Relaxed structures: ScZnInO4

In ScZnInO4, a fraction x of the In atoms was replaced by Ga. Every composition used one cell of 14 atoms with 2 of these sites, and the atoms and the lattice relaxed.

ScZnGaO4 (R3m), relaxed in PBEsol:
{"group": "R3m", "cell": {"a": 3.285, "c": 26.117}, "sites": [["Ga", "3a", 0, 0, 0.0013], ["O", "3a", 0, 0, 0.1183], ["O", "3a", 0, 0, 0.2997], ["O", "3a", 0, 0, 0.7037], ["O", "3a", 0, 0, 0.867], ["Sc", "3a", 0, 0, 0.7853], ["Zn", "3a", 0, 0, 0.2246]]}
